Relaxed structures: H2HgNCl

Sheets with different numbers of (001) layers were taken from layered H2HgNCl, stacked as in the bulk. Each sheet stands free in vacuum, and its atoms and in-plane lattice relaxed.

H2HgNCl (Pmma), relaxed in r2SCAN+D4+SOC (our DFT code):
{"group": "Pmma", "cell": {"a": 6.746, "b": 4.378, "c": 5.085}, "sites": [["Cl", "2f", 0.25, 0.5, 0.7202], ["H", "4k", 0.25, 0.1866, 0.3587], ["Hg", "2a", 0, 0, 0], ["N", "2e", 0.25, 0, 0.237]]}

A sheet of H2HgNCl (Pmma), 2 layers, relaxed in HSE06+D3 (VASP):
20
Lattice="4.8022 0 0 0 6.9219 0 0 0 25.4408" pbc="T T F"
Cl 2.401 5.191 7.512
H 0.871 5.191 8.588
H 3.931 5.191 8.588
N 0 5.191 9.208
Hg 0 3.504 10.342
Hg 0 6.879 10.342
N 0 1.73 11.431
Cl 2.401 5.191 11.801
H 0.824 1.73 12.05
H 3.978 1.73 12.05
H 0.824 5.191 13.391
H 3.978 5.191 13.391
Cl 2.401 1.73 13.64
N 0 5.191 14.01
Hg 0 0.043 15.099
Hg 0 3.418 15.099
N 0 1.73 16.232
H 0.871 1.73 16.853
H 3.931 1.73 16.853
Cl 2.401 1.73 17.929

A sheet of H2HgNCl (Pmma), 2 layers, relaxed in rVV10 (our DFT code):
20
Lattice="4.7739 0 0 0 6.9702 0 0 0 25.4408" pbc="T T F"
Cl 2.387 5.228 7.406
H 0.882 5.228 8.53
H 3.891 5.228 8.53
N 0 5.228 9.155
Hg 0 3.531 10.327
Hg 0 6.924 10.327
N 0 1.743 11.449
Cl 2.387 5.228 11.764
H 0.834 1.743 12.07
H 3.939 1.743 12.07
H 0.834 5.228 13.371
H 3.939 5.228 13.371
Cl 2.387 1.743 13.677
N 0 5.228 13.992
Hg 0 0.046 15.114
Hg 0 3.439 15.114
N 0 1.743 16.286
H 0.882 1.743 16.911
H 3.891 1.743 16.911
Cl 2.387 1.743 18.034

A sheet of H2HgNCl (Pmma), 2 layers, relaxed in r2SCAN+D3(BJ) (our DFT code):
20
Lattice="4.7871 0 0 0 6.8488 0 0 0 25.4408" pbc="T T F"
Cl 2.394 5.137 7.517
H 0.877 5.137 8.592
H 3.91 5.137 8.592
N 0 5.137 9.212
Hg 0 3.467 10.357
Hg 0 6.806 10.357
N 0 1.712 11.462
Cl 2.394 5.137 11.759
H 0.826 1.712 12.078
H 3.961 1.712 12.078
H 0.826 5.137 13.363
H 3.961 5.137 13.363
Cl 2.394 1.712 13.682
N 0 5.137 13.979
Hg 0 0.043 15.084
Hg 0 3.381 15.084
N 0 1.712 16.229
H 0.877 1.712 16.849
H 3.91 1.712 16.849
Cl 2.394 1.712 17.923

A sheet of H2HgNCl (Pmma), 2 layers, relaxed in r2SCAN+D4+SOC (our DFT code):
20
Lattice="4.7943 0 0 0 6.8272 0 0 0 25.4408" pbc="T T F"
Cl 2.397 5.12 7.535
H 0.878 5.12 8.599
H 3.916 5.12 8.599
N 0 5.12 9.219
Hg 0 3.456 10.361
Hg 0 6.785 10.361
N 0 1.707 11.463
Cl 2.397 5.12 11.762
H 0.826 1.707 12.079
H 3.968 1.707 12.079
H 0.826 5.12 13.362
H 3.968 5.12 13.362
Cl 2.397 1.707 13.678
N 0 5.12 13.978
Hg 0 0.042 15.08
Hg 0 3.372 15.08
N 0 1.707 16.222
H 0.878 1.707 16.842
H 3.916 1.707 16.842
Cl 2.397 1.707 17.906
